Relaxed structures from a DFT study of Pt on In's site in InP (F-43m)

They can include metastable forms and reference structures, such as a clean host or a free molecule. Learned potentials proposed many of the starting structures, and made any amorphous part.

A periodic cell (In26P27Pt, charge -2, net moment 1 μB), relaxed in HSE06:
54
Lattice="-8.8286 0 8.8286 0 8.8286 8.8286 -8.8286 8.8286 0" pbc="T T T"
P -4.409 4.423 4.404
P -7.348 7.361 4.382
P -10.285 10.312 4.381
In -2.947 2.933 5.872
In -5.884 5.913 5.883
In -8.818 8.838 5.855
P -7.348 4.412 7.349
P -10.296 7.368 7.346
P -4.378 7.362 7.347
P -7.34 10.306 7.342
P -10.302 13.236 7.339
P -13.268 10.307 7.36
Pt -8.811 0.04 8.822
In -8.822 5.887 8.821
In -11.789 8.836 8.825
In -5.854 8.838 8.815
In -8.822 11.785 8.82
In -14.76 11.754 8.888
In -11.707 14.759 8.857
P -10.129 16.272 10.136
P -16.288 10.213 10.195
P -10.295 4.411 10.294
P -13.267 7.364 10.293
P -7.344 7.367 10.295
P -10.301 10.305 10.3
P -4.375 10.309 10.283
P -7.342 13.239 10.3
P -13.23 13.262 10.287
In -14.764 8.912 11.712
In -17.585 11.759 11.718
In -8.861 14.756 11.711
In -11.678 17.626 11.681
In -11.763 5.914 11.754
In -8.826 8.836 11.784
In -11.783 11.791 11.785
In -5.874 11.761 11.765
In -14.69 14.726 11.777
P -13.232 10.283 13.236
P -16.177 13.262 13.238
P -10.286 13.26 13.234
P -13.232 16.233 13.235
P -10.296 7.361 13.258
P -7.359 10.308 13.262
In -14.682 11.79 14.686
In -11.778 14.722 14.692
In -11.706 8.913 14.76
In -8.889 11.752 14.757
In -17.614 14.753 14.753
In -14.792 17.622 14.786
P -13.235 13.259 16.186
P -10.176 10.2 16.286
P -16.341 16.265 16.327
In -11.707 11.749 17.578
In -14.764 14.758 17.606

A periodic cell (In26P27Pt, charge +3), relaxed in HSE06:
54
Lattice="-8.8286 0 8.8286 0 8.8286 8.8286 -8.8286 8.8286 0" pbc="T T T"
In -3.002 3.035 0.17
In -5.828 2.882 2.998
In -0.177 3.043 3.006
In -2.982 5.969 2.987
In -5.681 8.553 3.147
P -4.41 4.435 4.418
P -7.439 7.334 4.386
P -10.326 10.242 4.388
In -3.148 8.555 5.681
In -2.989 2.891 5.841
In -8.656 3.036 5.824
In -5.841 5.969 5.846
In -8.85 8.844 5.897
In -5.926 11.753 5.926
In -8.845 14.599 5.943
P -7.323 4.573 7.318
P -10.324 7.365 7.332
P -13.272 10.241 7.332
P -10.316 13.107 7.342
P -4.378 7.335 7.445
P -7.353 10.252 7.361
P -9.585 1.963 8.071
In -5.826 3.042 8.654
In -8.829 5.987 8.828
In -11.761 8.844 8.806
In -8.823 11.703 8.833
In -11.715 14.598 8.813
Pt -8.829 17.522 8.83
In -5.892 8.841 8.857
In -5.931 14.588 8.852
P -8.085 1.962 9.573
P -10.121 16.101 10.142
P -13.272 7.334 10.217
P -10.338 4.572 10.335
P -7.332 7.361 10.326
P -4.377 10.236 10.332
P -10.296 10.253 10.303
P -7.327 13.101 10.329
P -13.265 13.2 10.311
In -11.731 11.752 11.731
In -8.804 14.588 11.726
In -11.684 17.57 11.695
In -8.803 8.841 11.764
In -14.711 14.707 11.776
P -13.244 10.329 13.242
P -16.176 13.201 13.222
P -13.241 16.167 13.245
P -10.213 7.335 13.279
P -7.325 10.236 13.276
P -10.309 13.198 13.267
In -11.773 14.705 14.711
In -14.793 17.57 14.799
P -13.217 13.197 16.175
P -16.343 16.103 16.365

A periodic cell (In26P27Pt, charge -3), relaxed in HSE06:
54
Lattice="-8.8286 0 8.8286 0 8.8286 8.8286 -8.8286 8.8286 0" pbc="T T T"
In -5.893 2.97 2.924
P -4.41 4.445 4.406
P -7.356 7.373 4.374
P -10.3 10.319 4.388
In -2.927 2.972 5.885
In -5.895 5.929 5.888
In -8.825 8.845 5.854
P -7.344 4.397 7.344
P -10.293 7.357 7.347
P -13.249 10.318 7.342
P -7.348 10.316 7.347
P -10.291 13.291 7.35
P -4.379 7.372 7.355
In -8.823 5.862 8.822
In -11.784 8.843 8.819
In -5.86 8.844 8.822
In -8.823 11.815 8.82
Pt -8.813 17.608 8.819
In -14.77 11.716 8.899
In -11.71 14.788 8.903
P -16.33 10.164 10.134
P -10.196 16.327 10.192
P -10.3 4.395 10.3
P -13.265 7.373 10.286
P -7.35 7.357 10.295
P -10.294 10.315 10.297
P -4.391 10.318 10.299
P -13.238 13.24 10.278
P -7.352 13.292 10.288
In -14.782 8.937 11.687
In -17.569 11.712 11.694
In -8.908 14.791 11.703
In -11.728 17.608 11.724
In -11.755 5.927 11.75
In -8.82 8.843 11.788
In -11.787 11.795 11.794
In -14.7 14.693 11.77
P -13.233 10.273 13.236
P -16.194 13.24 13.228
P -10.268 13.239 13.243
P -13.231 16.171 13.234
P -10.289 7.371 13.266
P -7.342 10.317 13.255
In -14.68 11.793 14.679
In -11.768 14.687 14.699
In -14.738 17.607 14.739
In -11.689 8.937 14.785
In -8.905 11.708 14.78
In -17.565 14.788 14.76
P -13.228 13.237 16.197
P -10.132 10.153 16.342
P -16.27 16.323 16.269
In -11.696 11.709 17.566
In -14.762 14.788 17.563

A periodic cell (In26P27Pt, charge +1, net moment 2 μB), relaxed in HSE06:
54
Lattice="-8.8286 0 8.8286 0 8.8286 8.8286 -8.8286 8.8286 0" pbc="T T T"
In -5.902 5.892 0.029
Pt -8.822 8.816 0.005
In -2.9 0.033 2.904
In -5.876 2.938 2.949
In -8.8 5.889 2.934
In -2.956 5.9 2.95
P -4.415 4.408 4.414
P -7.355 7.362 4.412
P -10.285 10.293 4.414
In -5.929 0.033 5.924
In -8.814 2.949 5.904
In -2.956 2.938 5.876
In -11.77 5.896 5.889
In -5.875 5.9 5.876
In -0.033 5.889 5.893
In -8.822 8.827 5.893
P -7.357 4.43 7.358
P -10.301 7.361 7.358
P -4.407 7.364 7.355
P -13.249 10.292 7.372
P -7.351 10.297 7.354
P -10.302 13.214 7.355
In -11.746 2.946 8.843
In -5.907 2.95 8.813
In -8.829 5.905 8.829
In -2.927 5.893 8.795
In -11.768 8.827 8.835
In -5.889 8.827 8.823
In -8.829 11.755 8.828
P -16.304 10.198 10.191
P -10.153 16.248 10.161
P -10.299 4.43 10.302
P -13.251 7.363 10.301
P -7.354 7.36 10.302
P -10.305 10.298 10.304
P -4.406 10.291 10.287
P -13.24 13.245 10.304
P -7.356 13.216 10.302
In -8.844 2.954 11.757
In -5.885 5.899 11.769
In -14.739 8.845 11.751
In -8.836 8.827 11.763
In -11.774 11.77 11.775
P -10.302 7.361 13.244
P -13.241 10.297 13.245
P -7.371 10.293 13.244
P -16.177 13.246 13.245
P -10.304 13.244 13.244
P -13.24 16.204 13.245
In -11.743 8.844 14.737
In -14.709 11.77 14.714
P -13.24 13.244 16.186
P -10.174 10.189 16.303
P -16.333 16.246 16.323

A periodic cell (In26P27Pt, charge -1, net moment 2 μB), relaxed in HSE06:
54
Lattice="-8.8286 0 8.8286 0 8.8286 8.8286 -8.8286 8.8286 0" pbc="T T T"
In -8.855 5.956 2.901
In -11.732 8.828 2.906
P -4.412 4.405 4.416
P -7.346 7.342 4.427
P -10.293 10.296 4.421
In -5.901 5.857 5.906
In -8.821 8.822 5.889
In -11.762 11.781 5.896
P -4.42 7.346 7.349
P -7.367 4.354 7.366
P -10.294 7.339 7.364
P -13.238 10.295 7.364
P -7.357 10.307 7.361
P -10.296 13.269 7.359
Pt -8.832 0.131 8.827
In -8.829 5.849 8.829
In -14.761 5.958 8.803
In -11.769 8.822 8.835
In -5.886 8.824 8.823
In -8.826 11.798 8.83
In -2.891 5.961 8.853
In -14.747 11.708 8.877
P -10.161 16.341 10.176
P -10.29 4.354 10.291
P -13.232 7.343 10.311
P -7.362 7.341 10.294
P -16.226 10.127 10.265
P -10.297 10.307 10.299
P -4.415 10.296 10.294
P -13.235 13.254 10.281
P -7.356 13.269 10.303
In -17.608 11.71 11.743
In -11.752 5.857 11.755
In -14.701 8.838 11.786
In -8.834 8.823 11.77
In -11.775 11.793 11.773
In -5.893 11.78 11.762
In -14.71 14.707 11.774
P -10.308 7.346 13.236
P -13.243 10.315 13.242
P -7.362 10.297 13.24
P -10.287 13.256 13.234
P -13.243 16.196 13.242
P -16.201 13.254 13.251
In -11.783 8.846 14.701
In -8.884 11.715 14.737
In -14.711 11.793 14.712
In -11.778 14.707 14.71
In -8.802 5.961 14.761
In -5.925 8.828 14.752
P -10.261 10.146 16.218
P -13.252 13.256 16.203
P -16.314 16.342 16.322
In -11.744 11.713 17.602

A periodic cell (In26P27Pt, net moment 3 μB), relaxed in HSE06:
54
Lattice="-8.8286 0 8.8286 0 8.8286 8.8286 -8.8286 8.8286 0" pbc="T T T"
In -2.909 2.903 0.007
In -5.886 2.947 2.945
In -2.943 5.89 2.946
In -11.755 8.826 2.928
In -8.829 11.734 2.913
P -4.412 4.411 4.416
P -7.359 7.352 4.409
P -10.299 10.289 4.417
In -2.941 2.947 5.886
In -5.884 5.89 5.883
In -14.728 8.826 5.903
In -8.827 8.822 5.887
In -5.879 11.761 5.884
P -7.354 4.405 7.357
P -10.297 7.343 7.359
P -4.409 7.352 7.361
P -13.237 10.289 7.357
P -7.356 10.29 7.36
P -10.295 13.238 7.361
In -8.827 5.876 8.83
In -11.768 8.822 8.83
In -5.886 8.821 8.831
In -14.743 11.735 8.824
In -8.827 11.768 8.831
In -11.753 14.73 8.832
Pt -8.823 17.607 8.833
P -16.299 10.18 10.183
P -10.216 16.266 10.216
P -10.299 4.405 10.305
P -7.355 7.343 10.304
P -13.245 7.352 10.299
P -10.296 10.29 10.302
P -4.415 10.289 10.305
P -13.245 13.22 10.296
P -7.358 13.24 10.301
In -14.744 8.838 11.741
In -8.827 8.822 11.773
In -11.773 11.761 11.779
In -14.715 14.696 11.77
In -8.836 14.73 11.754
P -13.239 10.279 13.247
P -7.353 10.289 13.245
P -16.19 13.221 13.24
P -13.24 16.165 13.246
P -10.295 7.351 13.251
P -10.289 13.219 13.252
In -11.736 8.837 14.75
In -17.649 14.73 14.735
In -11.766 14.694 14.719
In -8.826 11.73 14.751
P -13.234 13.219 16.196
P -10.177 10.174 16.312
P -16.266 16.266 16.273
In -14.73 14.729 17.654

A periodic cell (In26P27Pt, charge +2, net moment 1 μB), relaxed in DD-RSH-CAM:
54
Lattice="-8.8286 0 8.8286 0 8.8286 8.8286 -8.8286 8.8286 0" pbc="T T T"
In -5.893 5.92 0.035
Pt -8.826 8.829 0.004
In -5.889 2.961 2.933
In -2.94 5.848 2.94
In -8.794 5.917 2.947
In -8.856 11.733 2.948
In -2.948 0.062 2.958
In -5.86 8.784 2.977
P -4.411 4.391 4.417
P -7.348 7.346 4.45
P -10.286 10.278 4.454
In -5.88 0.062 5.873
In -2.936 2.961 5.898
In -5.882 5.848 5.892
In -11.761 5.875 5.9
In -0.035 5.921 5.889
In -8.818 8.811 5.926
In -2.963 8.793 5.857
In -5.891 11.766 5.902
P -7.37 4.371 7.367
P -10.292 7.329 7.369
P -4.433 7.352 7.352
P -13.215 10.276 7.37
P -7.356 10.3 7.368
P -10.285 13.25 7.371
In -8.826 5.865 8.831
In -2.93 5.924 8.793
In -11.742 8.81 8.838
In -5.91 8.813 8.825
In -14.724 11.729 8.799
In -8.825 11.769 8.833
In -2.934 11.731 8.851
P -16.28 10.082 10.216
P -10.17 16.332 10.196
P -10.285 4.37 10.291
P -13.218 7.348 10.31
P -7.359 7.33 10.293
P -10.296 10.3 10.295
P -4.435 10.279 10.292
P -13.239 13.231 10.292
P -7.365 13.252 10.295
In -8.833 8.813 11.735
In -5.894 5.875 11.76
In -11.761 11.766 11.76
P -10.304 7.351 13.214
P -13.242 10.316 13.244
P -7.367 10.28 13.21
P -10.299 13.234 13.239
P -13.241 16.16 13.245
P -16.186 13.232 13.251
In -8.808 11.735 14.709
P -13.244 13.234 16.196
P -10.199 10.096 16.274
P -16.3 16.333 16.306

A periodic cell (In26P27Pt, charge +1), relaxed in DD-RSH-CAM:
54
Lattice="-8.8286 0 8.8286 0 8.8286 8.8286 -8.8286 8.8286 0" pbc="T T T"
In -2.926 0.06 2.932
In -2.917 5.802 2.924
In -8.808 5.963 2.922
In -8.804 11.692 2.939
In -5.804 8.769 3.029
P -4.41 4.375 4.418
P -7.331 7.325 4.467
P -10.28 10.275 4.452
In -3.013 8.786 5.811
In -5.902 0.06 5.898
In -5.901 5.802 5.915
In -11.769 5.878 5.891
In -8.811 8.802 5.922
In -11.755 11.784 5.904
In -5.897 11.79 5.902
P -4.451 7.336 7.339
P -7.38 4.313 7.38
P -10.286 7.318 7.372
P -13.21 10.274 7.377
P -7.36 10.307 7.367
P -10.288 13.268 7.367
Pt -8.826 0.162 8.832
In -8.827 5.832 8.83
In -2.905 5.969 8.804
In -11.739 8.802 8.845
In -5.914 8.806 8.819
In -2.932 11.695 8.8
In -8.824 11.79 8.833
In -14.745 5.966 8.852
In -14.729 11.687 8.85
P -10.128 16.384 10.151
P -10.274 4.313 10.281
P -13.196 7.328 10.326
P -7.367 7.32 10.289
P -16.19 10.006 10.308
P -10.293 10.308 10.294
P -4.439 10.279 10.284
P -13.231 13.252 10.278
P -7.362 13.271 10.299
In -8.84 8.806 11.739
In -5.888 5.877 11.767
In -11.759 11.79 11.756
In -5.898 11.785 11.756
P -10.319 7.334 13.2
P -13.242 10.347 13.243
P -7.374 10.281 13.212
P -10.287 13.257 13.228
P -13.242 16.186 13.244
P -16.2 13.253 13.257
In -8.85 5.966 14.743
In -8.861 11.7 14.715
P -10.288 10.034 16.185
P -13.255 13.255 16.206
P -16.344 16.384 16.349

A periodic cell (In26P27Pt, net moment 1 μB), relaxed in DD-RSH-CAM:
54
Lattice="-8.8286 0 8.8286 0 8.8286 8.8286 -8.8286 8.8286 0" pbc="T T T"
In -5.924 5.943 0.023
In -2.865 0.036 2.89
In -8.8 5.933 2.927
In -2.926 5.863 2.937
In -5.87 2.935 2.951
P -4.404 4.401 4.423
P -7.327 7.349 4.443
P -10.269 10.3 4.428
In -11.775 5.91 5.888
In -5.879 5.862 5.913
In -8.806 8.824 5.903
In -11.769 11.767 5.895
In -5.951 0.037 5.953
P -7.364 4.378 7.375
P -10.29 7.357 7.371
P -4.402 7.359 7.351
P -13.243 10.296 7.388
P -7.342 10.311 7.365
P -10.294 13.238 7.361
Pt -8.83 0.116 8.831
In -8.822 5.878 8.836
In -2.882 5.949 8.822
In -5.876 8.826 8.825
In -8.818 11.781 8.838
In -11.764 8.824 8.85
In -14.744 11.74 8.875
P -10.084 16.306 10.146
P -10.28 4.376 10.296
P -13.232 7.354 10.327
P -7.351 7.358 10.302
P -16.236 10.126 10.273
P -10.298 10.311 10.309
P -4.392 10.299 10.284
P -7.341 13.237 10.318
P -13.226 13.274 10.293
In -14.694 8.847 11.804
In -8.834 8.827 11.771
In -17.611 11.75 11.76
In -11.768 11.8 11.776
In -14.697 14.738 11.782
P -10.31 7.355 13.238
P -13.237 10.333 13.248
P -7.374 10.304 13.25
P -10.295 13.281 13.235
P -16.179 13.276 13.261
P -13.236 16.24 13.251
In -11.775 8.859 14.698
In -14.704 11.8 14.724
In -8.872 11.759 14.733
In -8.839 5.94 14.753
P -10.24 10.153 16.222
P -13.249 13.28 16.203
P -16.368 16.307 16.374
In -11.734 11.75 17.612

A periodic cell (In26P27Pt, charge -1), relaxed in DD-RSH-CAM:
54
Lattice="-8.8286 0 8.8286 0 8.8286 8.8286 -8.8286 8.8286 0" pbc="T T T"
In -11.635 8.829 2.841
In -8.802 5.886 2.925
In -5.852 2.898 2.962
P -4.408 4.405 4.42
P -7.332 7.356 4.41
P -10.26 10.312 4.395
In -8.886 2.963 5.928
In -11.789 5.924 5.878
In -5.865 5.903 5.901
In -8.81 8.829 5.877
In -11.797 11.726 5.877
In -8.844 14.714 5.916
P -10.312 13.184 7.343
P -7.352 4.426 7.365
P -10.301 7.378 7.365
P -4.362 7.363 7.354
P -13.29 10.301 7.397
P -7.332 10.296 7.354
In -11.699 2.947 8.765
In -8.823 5.905 8.835
In -11.798 8.828 8.848
In -5.845 8.829 8.822
Pt -17.632 8.853 8.849
In -8.822 11.754 8.834
In -11.694 14.737 8.829
In -5.948 14.733 8.836
In -14.766 11.785 8.903
P -10.052 16.217 10.125
P -16.295 10.224 10.238
P -10.292 4.426 10.307
P -13.283 7.362 10.315
P -7.342 7.379 10.306
P -10.311 10.297 10.316
P -4.354 10.302 10.276
P -7.334 13.186 10.326
P -13.221 13.284 10.308
In -14.762 8.907 11.746
In -11.781 5.905 11.768
In -8.836 8.828 11.793
In -17.589 11.804 11.752
In -11.785 11.787 11.793
In -14.681 14.76 11.793
P -10.309 13.28 13.242
P -10.312 7.355 13.262
P -13.231 10.29 13.255
P -7.383 10.31 13.276
P -16.153 13.284 13.263
P -13.232 16.283 13.252
In -14.682 11.788 14.712
In -6.008 8.827 14.828
In -11.701 8.911 14.763
P -13.242 13.281 16.198
P -10.159 10.208 16.285
P -16.418 16.213 16.372

A periodic cell (In26P27Pt, charge -2, net moment 1 μB), relaxed in DD-RSH-CAM:
54
Lattice="-8.8286 0 8.8286 0 8.8286 8.8286 -8.8286 8.8286 0" pbc="T T T"
P -4.409 4.424 4.404
P -7.348 7.362 4.38
P -10.285 10.313 4.379
In -2.948 2.932 5.872
In -5.884 5.914 5.883
In -8.818 8.838 5.854
P -7.348 4.41 7.347
P -10.295 7.368 7.346
P -4.377 7.363 7.346
P -7.34 10.306 7.341
P -10.303 13.236 7.338
P -13.269 10.308 7.36
Pt -8.81 0.036 8.823
In -8.822 5.885 8.821
In -11.79 8.836 8.825
In -5.853 8.837 8.815
In -8.822 11.785 8.82
In -14.761 11.754 8.891
In -11.707 14.759 8.858
P -10.129 16.272 10.136
P -16.291 10.212 10.192
P -10.296 4.41 10.295
P -13.269 7.365 10.294
P -7.344 7.367 10.294
P -10.301 10.305 10.3
P -4.373 10.31 10.282
P -7.341 13.24 10.3
P -13.229 13.263 10.287
In -14.766 8.915 11.711
In -17.582 11.759 11.717
In -8.862 14.756 11.711
In -11.677 17.624 11.68
In -11.763 5.915 11.754
In -8.826 8.836 11.786
In -11.783 11.79 11.786
In -5.874 11.76 11.766
In -14.689 14.727 11.777
P -13.232 10.28 13.236
P -16.177 13.262 13.239
P -10.285 13.261 13.234
P -13.231 16.236 13.236
P -10.297 7.361 13.26
P -7.359 10.309 13.264
In -14.682 11.789 14.686
In -11.778 14.722 14.692
In -11.704 8.915 14.762
In -8.892 11.751 14.758
In -17.613 14.752 14.752
In -14.793 17.621 14.787
P -13.236 13.26 16.186
P -10.172 10.198 16.29
P -16.341 16.265 16.327
In -11.706 11.748 17.575
In -14.764 14.757 17.605

A periodic cell (In26P27Pt, charge +3), relaxed in DD-RSH-CAM:
54
Lattice="-8.8286 0 8.8286 0 8.8286 8.8286 -8.8286 8.8286 0" pbc="T T T"
In -3.002 3.029 0.166
In -5.826 2.878 3
In -0.173 3.037 3.005
In -5.703 8.577 3.126
P -4.41 4.438 4.418
P -7.441 7.339 4.379
P -10.327 10.238 4.388
In -3.127 8.579 5.702
In -2.992 2.888 5.84
In -8.66 3.03 5.824
In -5.84 5.976 5.846
In -8.848 8.843 5.897
In -5.926 11.751 5.925
In -8.842 14.597 5.945
P -7.322 4.572 7.317
P -10.325 7.365 7.332
P -13.272 10.238 7.332
P -10.318 13.104 7.34
P -4.371 7.339 7.447
P -7.353 10.252 7.362
P -9.584 1.959 8.072
In -5.827 3.036 8.658
In -8.83 5.985 8.828
In -11.761 8.843 8.807
In -8.823 11.703 8.833
In -11.713 14.596 8.816
In -5.933 14.586 8.85
Pt -8.829 17.522 8.83
In -5.892 8.84 8.856
P -8.085 1.958 9.572
P -10.117 16.101 10.139
P -13.279 7.338 10.215
P -10.339 4.571 10.335
P -7.332 7.361 10.326
P -4.377 10.232 10.332
P -10.296 10.253 10.303
P -7.324 13.098 10.332
P -13.268 13.198 10.313
In -11.732 11.751 11.732
In -8.806 14.586 11.725
In -11.68 17.566 11.69
In -11.811 5.976 11.816
In -8.804 8.84 11.764
In -14.71 14.709 11.777
P -13.244 10.328 13.242
P -16.174 13.2 13.22
P -13.241 16.172 13.245
P -10.211 7.339 13.286
P -7.325 10.233 13.276
P -10.311 13.197 13.269
In -11.774 14.707 14.71
In -14.798 17.566 14.804
P -13.215 13.196 16.173
P -16.347 16.102 16.369

A periodic cell (In26P27Pt, charge -3), relaxed in DD-RSH-CAM:
54
Lattice="-8.8286 0 8.8286 0 8.8286 8.8286 -8.8286 8.8286 0" pbc="T T T"
In -5.893 2.971 2.923
P -4.41 4.446 4.406
P -7.356 7.374 4.371
P -10.301 10.32 4.386
In -2.926 2.973 5.885
In -5.895 5.93 5.888
In -8.824 8.844 5.852
P -7.343 4.395 7.343
P -10.292 7.358 7.348
P -13.25 10.32 7.342
P -7.348 10.317 7.346
P -4.377 7.372 7.354
P -10.291 13.294 7.35
In -8.823 5.86 8.822
In -11.786 8.843 8.819
In -5.859 8.844 8.822
In -8.823 11.815 8.82
Pt -8.813 17.604 8.818
In -14.772 11.715 8.901
In -11.709 14.789 8.906
P -16.335 10.162 10.129
P -10.197 16.331 10.192
P -10.301 4.393 10.301
P -13.268 7.373 10.287
P -7.351 7.358 10.295
P -10.294 10.316 10.297
P -4.39 10.32 10.299
P -13.238 13.24 10.276
P -7.352 13.295 10.288
In -14.784 8.941 11.685
In -17.567 11.711 11.693
In -8.911 14.792 11.702
In -11.73 17.607 11.726
In -11.755 5.928 11.75
In -8.821 8.843 11.79
In -11.787 11.794 11.796
In -14.701 14.691 11.769
P -13.233 10.269 13.236
P -16.196 13.239 13.227
P -10.265 13.238 13.244
P -13.231 16.169 13.234
P -10.29 7.371 13.269
P -7.342 10.319 13.256
In -14.679 11.793 14.679
In -11.767 14.685 14.7
In -14.736 17.607 14.737
In -11.687 8.94 14.787
In -8.908 11.706 14.782
In -17.562 14.789 14.76
P -13.227 13.236 16.199
P -10.127 10.15 16.347
P -16.268 16.327 16.268
In -11.694 11.708 17.564
In -14.762 14.789 17.559

A periodic cell (In26P27Pt, charge +1, net moment 2 μB), relaxed in DD-RSH-CAM:
54
Lattice="-8.8286 0 8.8286 0 8.8286 8.8286 -8.8286 8.8286 0" pbc="T T T"
In -5.904 5.895 0.023
In -2.902 0.031 2.909
In -5.877 2.941 2.947
In -8.805 5.891 2.933
In -2.959 5.901 2.95
P -4.415 4.407 4.413
P -7.356 7.36 4.412
P -10.284 10.293 4.418
In -5.926 0.031 5.919
In -8.816 2.948 5.904
In -2.956 2.942 5.877
In -11.769 5.899 5.889
In -5.874 5.9 5.875
In -0.026 5.892 5.894
In -8.82 8.825 5.895
In -5.882 11.769 5.888
P -7.357 4.43 7.359
P -10.3 7.361 7.36
P -4.407 7.362 7.355
P -13.248 10.291 7.372
P -7.352 10.296 7.357
P -10.3 13.215 7.355
In -11.744 2.945 8.841
In -5.909 2.949 8.817
In -8.829 5.905 8.829
In -2.926 5.896 8.801
In -11.768 8.826 8.835
In -5.89 8.826 8.822
In -8.83 11.756 8.828
Pt -8.823 17.632 8.833
P -16.315 10.191 10.18
P -10.161 16.255 10.17
P -10.297 4.43 10.302
P -13.252 7.363 10.301
P -7.355 7.361 10.3
P -10.305 10.296 10.302
P -4.409 10.29 10.287
P -13.242 13.245 10.307
P -7.357 13.216 10.301
In -14.744 8.85 11.748
In -8.84 2.953 11.757
In -5.886 5.903 11.769
In -8.837 8.825 11.762
In -11.772 11.77 11.773
P -10.303 7.36 13.244
P -13.24 10.3 13.245
P -7.372 10.292 13.241
P -16.173 13.244 13.244
P -10.306 13.243 13.246
P -13.24 16.2 13.245
In -11.739 8.85 14.741
P -13.238 13.243 16.184
P -10.163 10.184 16.314
P -16.324 16.254 16.315

A periodic cell (In26P27Pt, charge -1, net moment 2 μB), relaxed in DD-RSH-CAM:
54
Lattice="-8.8286 0 8.8286 0 8.8286 8.8286 -8.8286 8.8286 0" pbc="T T T"
In -8.857 5.958 2.9
In -11.731 8.827 2.905
P -4.412 4.406 4.416
P -7.345 7.341 4.427
P -10.293 10.297 4.421
In -5.902 5.855 5.907
In -8.821 8.822 5.888
In -11.762 11.782 5.896
P -4.419 7.345 7.349
P -7.367 4.351 7.366
P -10.293 7.34 7.364
P -13.239 10.296 7.364
P -7.357 10.307 7.361
P -10.296 13.27 7.359
Pt -8.832 0.135 8.827
In -8.829 5.848 8.829
In -14.762 5.96 8.802
In -11.77 8.822 8.835
In -5.885 8.823 8.823
In -8.826 11.799 8.831
In -14.748 11.706 8.879
In -11.718 14.791 8.855
P -10.159 16.344 10.174
P -10.29 4.351 10.291
P -13.232 7.342 10.311
P -7.362 7.341 10.294
P -16.224 10.125 10.267
P -10.297 10.307 10.299
P -4.414 10.297 10.295
P -13.235 13.255 10.279
P -7.356 13.271 10.303
In -17.606 11.708 11.742
In -11.751 5.855 11.754
In -14.699 8.837 11.788
In -8.834 8.823 11.77
In -11.775 11.794 11.773
In -5.893 11.78 11.762
In -14.71 14.706 11.774
P -10.309 7.345 13.236
P -13.243 10.317 13.242
P -7.362 10.298 13.24
P -10.285 13.257 13.233
P -13.243 16.197 13.243
P -16.203 13.255 13.251
In -11.784 8.846 14.7
In -8.887 11.713 14.737
In -14.712 11.794 14.712
In -11.778 14.706 14.71
In -8.8 5.962 14.763
In -5.926 8.827 14.752
P -10.262 10.143 16.217
P -13.253 13.257 16.204
P -16.316 16.345 16.324
In -11.744 11.711 17.599

A periodic cell (In26P27Pt, net moment 3 μB), relaxed in DD-RSH-CAM:
54
Lattice="-8.8286 0 8.8286 0 8.8286 8.8286 -8.8286 8.8286 0" pbc="T T T"
In -2.907 2.901 0.006
In -5.886 2.947 2.944
In -2.943 5.89 2.946
In -11.755 8.826 2.928
In -8.828 11.732 2.911
P -4.412 4.411 4.416
P -7.358 7.353 4.407
P -10.299 10.289 4.417
In -2.941 2.947 5.886
In -5.885 5.89 5.883
In -14.728 8.826 5.903
In -8.827 8.821 5.887
In -5.878 11.761 5.883
P -7.354 4.405 7.356
P -10.297 7.344 7.359
P -4.408 7.352 7.36
P -13.237 10.289 7.358
P -7.356 10.29 7.36
P -10.295 13.24 7.361
In -8.827 5.875 8.83
In -11.768 8.821 8.83
In -5.886 8.821 8.831
In -14.744 11.734 8.825
In -8.826 11.768 8.831
In -11.753 14.73 8.834
Pt -8.823 17.604 8.833
P -16.302 10.179 10.179
P -10.217 16.267 10.217
P -10.299 4.405 10.305
P -7.355 7.343 10.303
P -13.246 7.353 10.3
P -10.297 10.291 10.303
P -4.415 10.29 10.304
P -13.245 13.219 10.295
P -7.358 13.242 10.3
In -14.746 8.841 11.739
In -8.827 8.821 11.774
In -11.773 11.761 11.78
In -14.716 14.695 11.77
In -8.838 14.73 11.754
P -13.239 10.278 13.247
P -7.354 10.29 13.245
P -16.191 13.22 13.24
P -13.24 16.165 13.246
P -10.296 7.352 13.253
P -10.288 13.219 13.252
In -17.648 14.73 14.735
In -11.766 14.693 14.72
In -11.734 8.84 14.752
In -8.828 11.728 14.752
P -13.233 13.218 16.198
P -10.174 10.171 16.316
P -16.265 16.267 16.272
In -14.73 14.729 17.652
